Crystal record: TiTaNi2Al4 (Pmm2)

The starting structure is that of TiTaAl6 (P4/mmm), with 1/3 of the Al replaced by Ni in one ordered arrangement.

Method
PBEsol: plane-wave DFT (GPAW), gave the structure
SevenNet-0: machine-learned potential, relaxed for itself

Computing times, on virtual CPUs of a shared server
Method | k-points | One run
PBEsol (GPAW) | 8×12×4 | 2.6 min on 6 CPUs
revTPSS (VASP) | 8×12×4 | not given
SevenNet-0 | n/a | under 1 s on 1 CPU
One run is the wall time to compute the 8-atom cell from scratch, at fixed geometry with those k-points, plus any analysis of its bands, orbitals and charges, which differs between methods.

The density of states is a broadened average over interpolated bands, and can be 20% or more from the value at the Fermi level itself. The properties listed below are for a state with no moment on Ni.

Structure
The crystal is orthorhombic (Pmm2). Its primitive cell in JSON:
{"lattice_angstrom": [[0.0, 4.3582, 0.0], [0.0, 0.0, -2.8877], [-9.0569, 0.0, 0.0]], "species": ["Al", "Al", "Al", "Al", "Ti", "Ni", "Ni", "Ta"], "fractional": [[0.0, 0.0, 0.5474], [0.0, 0.5, 0.2743], [0.5, 0.0, 0.7501], [0.5, 0.0, 0.2096], [0.5, 0.5, 0.4811], [0.5, 0.5, 0.9702], [0.0, 0.5, 0.7642], [0.0, 0.0, 0.003]]}

Properties
Formation energy (eV/atom): PBEsol gives −0.308, SevenNet-0 gives −0.415
Volume per atom (Å³): PBEsol gives 14.25, SevenNet-0 gives 14.48
Bulk modulus (GPa): SevenNet-0 gives 138
Density of states at E_F (states/eV per atom): PBEsol gives 0.66

It has no band gap in PBEsol, and the states at the Fermi level are mainly Ni d, Ta d and Ti d. The force field EAM disagrees on the volume per atom, giving 15.59 Å³.

Stability
At 0 K, SevenNet-0 finds no imaginary vibration in a supercell of 64 atoms.